TiZr3Pt4 (Pmmm)

This crystal was modelled from HfZr3Co4 (Pmmm) by replacing Hf by Ti, then replacing Co by Pt.

Method
VASP relaxed the cell in r2SCAN, with PBE PAW potentials (Ti_sv, Zr_sv, Pt), a 450 eV cutoff, Gaussian smearing of 0.1 eV. A copy was also relaxed with PBEsol (VASP), the machine-learned potential PET-OMat-S and vdW-DF3-opt2 (Quantum ESPRESSO).

Computing times, on virtual CPUs of a shared Intel Xeon server
Method | k-points | One run
r2SCAN (VASP) | 13×9×4 | not given
r2SCAN (GPAW) | 13×9×4 | 6.9 min on 8 CPUs
PBEsol (VASP) | 13×9×4 | not given
vdW-DF3-opt2 (Quantum ESPRESSO) | 13×9×4 | not given
PET-OMat-S | n/a | under 1 s on 1 CPU
One run is the wall time to compute the 8-atom cell from scratch, at fixed geometry with those k-points, plus any analysis of its bands, orbitals and charges, which differs between methods.

A machine-learned potential finds that this structure, once disturbed, distorts and gains at least 138 meV per atom. vdW-DF3-opt2 is a nonlocal van der Waals functional of the third generation, whose exchange and kernel were fitted together to molecular dimers. The density of states is a broadened average over interpolated bands, and can be 20% or more from the value at the Fermi level itself.

Structure
{"space_group": "Pmmm (No. 47)", "abc_angstrom": [3.36, 4.486, 9.598], "angles": [90, 90, 90], "sites": [["Pt", "1f", 0.5, 0.5, 0], ["Pt", "1h", 0.5, 0.5, 0.5], ["Pt", "2s", 0.5, 0, 0.2098], ["Zr", "1c", 0, 0, 0.5], ["Zr", "2r", 0, 0.5, 0.2516], ["Ti", "1a", 0, 0, 0]]}

Properties
Method | Formation energy (eV/atom) | Volume per atom (Å³) | Density of states at E_F (states/eV per atom)
r2SCAN | −0.977 | 18.09 | 0.92
PBEsol | −0.897 | 17.59 | 1.00
PET-OMat-S | −0.909 | 18.30 | n/a
vdW-DF3-opt2 | n/a | 17.91 | 1.02

It has no band gap in r2SCAN, and the states at the Fermi level are mainly Zr d and Pt d.

Stability
At 0 K, PET-OMat-S finds it unstable against strain.